Relaxed structures: Mn2CoAl

In Mn2CoAl, one Co atom in 8 was replaced by As, Sn or Sb. All runs used one cell of 32 atoms, in which the atoms and the lattice relaxed.

As substituting for Co in Mn2CoAl (F-43m), 1 in 8, spin-polarized, relaxed in r2SCAN (doubtful: the run may have ended in a false, metastable or unconverged electronic or spin state):
{"group": "F-43m", "cell": {"a": 12.033}, "sites": [["Al", "16e", 0.1178, 0.1178, 0.8822], ["Al", "16e", 0.1254, 0.1254, 0.3746], ["As", "4d", 0.25, 0.25, 0.75], ["Co", "4c", 0.25, 0.25, 0.25], ["Co", "24f", 0, 0, 0.2492], ["Mn", "4a", 0, 0, 0], ["Mn", "4b", 0, 0, 0.5], ["Mn", "16e", 0.1203, 0.1203, 0.6203], ["Mn", "16e", 0.1256, 0.1256, 0.1256], ["Mn", "24g", 0.0021, 0.25, 0.25]]}

As substituting for Co in Mn2CoAl (F-43m), 1 in 8, spin-polarized, relaxed in PBEsol (doubtful):
{"group": "F-43m", "cell": {"a": 11.367}, "sites": [["Al", "16e", 0.1186, 0.1186, 0.8814], ["Al", "16e", 0.1253, 0.1253, 0.3747], ["As", "4d", 0.25, 0.25, 0.75], ["Co", "4c", 0.25, 0.25, 0.25], ["Co", "24f", 0, 0, 0.2511], ["Mn", "4a", 0, 0, 0], ["Mn", "4b", 0, 0, 0.5], ["Mn", "16e", 0.1246, 0.1246, 0.6246], ["Mn", "16e", 0.1257, 0.1257, 0.1257], ["Mn", "24g", 0.0002, 0.25, 0.75]]}

As substituting for Co in Mn2CoAl (F-43m), 1 in 8, spin-polarized, relaxed in r2SCAN+rVV10 (doubtful: the run may have ended in a false, metastable or unconverged electronic or spin state):
{"group": "F-43m", "cell": {"a": 11.981}, "sites": [["Al", "16e", 0.1179, 0.1179, 0.8821], ["Al", "16e", 0.1251, 0.1251, 0.3749], ["As", "4d", 0.25, 0.25, 0.75], ["Co", "4c", 0.25, 0.25, 0.25], ["Co", "24f", 0, 0, 0.2491], ["Mn", "4a", 0, 0, 0], ["Mn", "4b", 0, 0, 0.5], ["Mn", "16e", 0.1205, 0.1205, 0.6205], ["Mn", "16e", 0.1255, 0.1255, 0.1255], ["Mn", "24g", 0.0022, 0.25, 0.25]]}

Sn substituting for Co in Mn2CoAl (F-43m), 1 in 8, spin-polarized, relaxed in r2SCAN (doubtful: the run may have ended in a false, metastable or unconverged electronic or spin state):
{"group": "F-43m", "cell": {"a": 12.059}, "sites": [["Al", "16e", 0.1161, 0.1161, 0.8839], ["Al", "16e", 0.1261, 0.1261, 0.3739], ["Co", "4c", 0.25, 0.25, 0.25], ["Co", "24f", 0, 0, 0.2495], ["Mn", "4a", 0, 0, 0], ["Mn", "4b", 0, 0, 0.5], ["Mn", "16e", 0.1179, 0.1179, 0.6179], ["Mn", "16e", 0.1264, 0.1264, 0.1264], ["Mn", "24g", 0.0009, 0.25, 0.75], ["Sn", "4d", 0.25, 0.25, 0.75]]}

Sn substituting for Co in Mn2CoAl (F-43m), 1 in 8, spin-polarized, relaxed in PBEsol (doubtful):
{"group": "F-43m", "cell": {"a": 11.424}, "sites": [["Al", "16e", 0.1167, 0.1167, 0.8833], ["Al", "16e", 0.126, 0.126, 0.374], ["Co", "4c", 0.25, 0.25, 0.25], ["Co", "24f", 0, 0, 0.2508], ["Mn", "4a", 0, 0, 0], ["Mn", "4b", 0, 0, 0.5], ["Mn", "16e", 0.1198, 0.1198, 0.6198], ["Mn", "16e", 0.1261, 0.1261, 0.1261], ["Mn", "24g", 0.0005, 0.25, 0.75], ["Sn", "4d", 0.25, 0.25, 0.75]]}

Sn substituting for Co in Mn2CoAl (F-43m), 1 in 8, spin-polarized, relaxed in r2SCAN+rVV10 (doubtful: the run may have ended in a false, metastable or unconverged electronic or spin state):
{"group": "F-43m", "cell": {"a": 12.02}, "sites": [["Al", "16e", 0.1161, 0.1161, 0.8839], ["Al", "16e", 0.1259, 0.1259, 0.3741], ["Co", "4c", 0.25, 0.25, 0.25], ["Co", "24f", 0, 0, 0.2495], ["Mn", "4a", 0, 0, 0], ["Mn", "4b", 0, 0, 0.5], ["Mn", "16e", 0.1181, 0.1181, 0.6181], ["Mn", "16e", 0.1262, 0.1262, 0.1262], ["Mn", "24g", 0.0004, 0.25, 0.75], ["Sn", "4d", 0.25, 0.25, 0.75]]}

Sb substituting for Co in Mn2CoAl (F-43m), 1 in 8, spin-polarized, relaxed in r2SCAN (doubtful: the run may have ended in a false, metastable or unconverged electronic or spin state):
{"group": "F-43m", "cell": {"a": 12.078}, "sites": [["Al", "16e", 0.1152, 0.1152, 0.8848], ["Al", "16e", 0.1257, 0.1257, 0.3743], ["Co", "4c", 0.25, 0.25, 0.25], ["Co", "24f", 0, 0, 0.2493], ["Mn", "4a", 0, 0, 0], ["Mn", "4b", 0, 0, 0.5], ["Mn", "16e", 0.1179, 0.1179, 0.6179], ["Mn", "16e", 0.1263, 0.1263, 0.1263], ["Mn", "24g", 0.0001, 0.25, 0.25], ["Sb", "4d", 0.25, 0.25, 0.75]]}

Sb substituting for Co in Mn2CoAl (F-43m), 1 in 8, spin-polarized, relaxed in PBEsol (doubtful):
{"group": "F-43m", "cell": {"a": 11.417}, "sites": [["Al", "16e", 0.1159, 0.1159, 0.8841], ["Al", "16e", 0.126, 0.126, 0.374], ["Co", "4c", 0.25, 0.25, 0.25], ["Co", "24f", 0, 0, 0.2509], ["Mn", "4a", 0, 0, 0], ["Mn", "4b", 0, 0, 0.5], ["Mn", "16e", 0.1199, 0.1199, 0.6199], ["Mn", "16e", 0.1263, 0.1263, 0.1263], ["Mn", "24g", 0.0013, 0.25, 0.75], ["Sb", "4d", 0.25, 0.25, 0.75]]}

Sb substituting for Co in Mn2CoAl (F-43m), 1 in 8, spin-polarized, relaxed in r2SCAN+rVV10 (doubtful: the run may have ended in a false, metastable or unconverged electronic or spin state):
{"group": "F-43m", "cell": {"a": 12.044}, "sites": [["Al", "16e", 0.1153, 0.1153, 0.8847], ["Al", "16e", 0.1256, 0.1256, 0.3744], ["Co", "4c", 0.25, 0.25, 0.25], ["Co", "24f", 0, 0, 0.2494], ["Mn", "4a", 0, 0, 0], ["Mn", "4b", 0, 0, 0.5], ["Mn", "16e", 0.118, 0.118, 0.618], ["Mn", "16e", 0.1262, 0.1262, 0.1262], ["Mn", "24g", 0.0004, 0.25, 0.25], ["Sb", "4d", 0.25, 0.25, 0.75]]}
